Relaxed structures: In3GaAs4

One point defect at a time was put into In3GaAs4: Ga vacancy; In-on-As antisite. The perfect cell has 32 atoms. Its lattice was held, and the atoms relaxed.

A neutral Ga vacancy in In3GaAs4 (P-43m), 32-atom cell, spin-polarized, relaxed in PBE (GPAW):
{"group": "I-43m", "cell": {"a": 12.145}, "sites": [["As", "8c", 0.1081, 0.1081, 0.8919], ["As", "24g", 0.1204, 0.1204, 0.3775], ["Ga", "6b", 0, 0, 0.5], ["In", "24g", 0.0073, 0.2458, 0.7542]]}

A neutral In-on-As antisite in In3GaAs4 (P-43m), 32-atom cell, spin-polarized, relaxed in PBE (GPAW):
{"group": "R3m", "cell": {"a": 17.176, "c": 10.518}, "sites": [["As", "9b", 0.081, 0.162, 0.6647], ["As", "9b", 0.167, 0.334, 0.3237], ["As", "9b", 0.1742, 0.0871, 0.3414], ["As", "18c", 0.0064, 0.2538, 0.0032], ["Ga", "3a", 0, 0, 0.7372], ["Ga", "9b", 0.001, 0.5005, 0.7517], ["In", "3a", 0, 0, 0.9827], ["In", "9b", 0.0842, 0.1685, 0.414], ["In", "9b", 0.172, 0.086, 0.0918], ["In", "18c", 0.0843, 0.4176, 0.4165]]}
